PbZn4S5 (I-4m2)

PbZn4S5 was derived from CdZn4S5 (I-4m2; itself made from CdZn4Se5 by substitution) by replacing Cd by Pb.

The geometry is from PBE (VASP, 450 eV cutoff) under symmetry constraints. Single-point runs followed with the hybrid B3LYP (VASP). Values from the machine-learned potential PET-MAD-S 1.6 follow a separate relaxation.

Computing times, on virtual CPUs of a shared server
Method | k-points | One run
PBE (VASP) | 6×6×6 | 5.7 min on 1 CPU
r2SCAN (VASP) | 6×6×6 | 6.6 min on 6 CPUs
B3LYP (VASP) | 3×3×3 | 4.4 min on 8 CPUs
PET-MAD-S 1.6 | n/a | under 1 s on 1 CPU
One run is the wall time to compute the 10-atom cell from scratch, at fixed geometry with those k-points, plus any analysis of its bands, orbitals and charges, which differs between methods.

A machine-learned potential finds that this structure, once disturbed, distorts and gains at least 30 meV per atom. The B3LYP k-mesh misses a band edge, which was reached by a step of 0.37 eV along the PBE bands. Spin-orbit coupling is left out of the properties listed below, though the crystal holds Pb. The formation energy's elemental references include the S8 molecule. In PBE, the conduction edge lies off the points of symmetry and was only roughly located, which at times puts the electron mass 10% or more off.

data_PbZn4S5
_symmetry_space_group_name_H-M 'I-4m2'
_symmetry_Int_Tables_number 119
_cell_length_a 3.941
_cell_length_b 3.941
_cell_length_c 29.287
_cell_angle_alpha 90
_cell_angle_beta 90
_cell_angle_gamma 90
loop_
_atom_site_label
_atom_site_fract_x
_atom_site_fract_y
_atom_site_fract_z
S1 0 0.5 0.25
S2 0.5 0 0.1597
S3 0 0.5 0.0696
Zn1 0 0 0.1144
Zn2 0 0 0.2952
Pb1 0 0 0.5

Band gap (eV): PBE gives 1.29, B3LYP gives 2.31
Formation energy (eV/atom): PBE gives −0.667, PET-MAD-S 1.6 gives −0.860
Volume per atom (Å³): PBE gives 22.75, PET-MAD-S 1.6 gives 22.10
Harmonic-mean electron mass (m_e): PBE gives 0.723

In PBE the gap is indirect; the valence edge is mainly S p; the conduction edge is mainly S p and Pb p.

At 0 K, PET-MAD-S 1.6 finds it unstable, with imaginary vibration at the zone centre (down to 33i cm⁻¹).